Crystal record: YSc3Al4Ge4 (Cm)

YSc3Al4Ge4 was modelled from ScAlGe (Cmcm) by replacing 25% of the Sc by Y in an ordered pattern.

r2SCAN: meta-GGA DFT, gave the structure
PBEsol: plane-wave DFT, relaxed for itself
PET-MAD-S 1.6: machine-learned potential, relaxed for itself

Computing times, on virtual CPUs of a shared AMD EPYC server
Method | k-points | One run
r2SCAN | 6×5×5 | 93 s on 1 CPU
PBEsol | 6×5×5 | 58 s on 1 CPU
PET-MAD-S 1.6 | n/a | under 1 s on 1 CPU
One run is the wall time to compute the 12-atom cell from scratch, at fixed geometry with those k-points, plus any analysis of its bands, orbitals and charges, which differs between methods.

The density of states is a broadened average over interpolated bands, and can be 20% or more from the value at the Fermi level itself.

Property | Method and value
Formation energy (eV/atom) | r2SCAN gives −0.664, PBEsol gives −0.659, PET-MAD-S 1.6 gives −0.652
Volume per atom (Å³) | r2SCAN gives 18.51, PBEsol gives 18.17, PET-MAD-S 1.6 gives 18.52
Bulk modulus (GPa) | PBEsol gives 93, PET-MAD-S 1.6 gives 91
Density of states within 0.4 eV of E_F (states/eV per atom) | r2SCAN gives 0.31, PBEsol gives 0.34

It has no band gap in r2SCAN, and the states at the Fermi level are mainly Sc d and Ge p.

At 0 K, r2SCAN finds no imaginary vibration at the zone centre. Its r2SCAN energy of mixing from ScAlGe and YAlGe in the Cmcm structure is +12 meV/atom.

The crystal is monoclinic (Cm). Its primitive cell in extended XYZ format, in Å:
12
Lattice="1.9741 -5.0428 0 3.9464 -0.0008 5.5824 -3.9464 0.0008 5.5824" pbc="T T T"
Al 5.904 -5.014 5.578
Al 1.989 -5.038 5.566
Al 1.958 -5.013 2.795
Al 1.989 -5.038 8.39
Y -1.976 -1.923 6.978
Sc 1.974 -1.874 6.978
Sc 3.949 -3.16 4.179
Sc 0.002 -3.159 4.195
Ge 0.057 -3.917 6.978
Ge 3.894 -3.916 6.978
Ge 1.974 -1.144 4.23
Ge -1.972 -1.144 4.143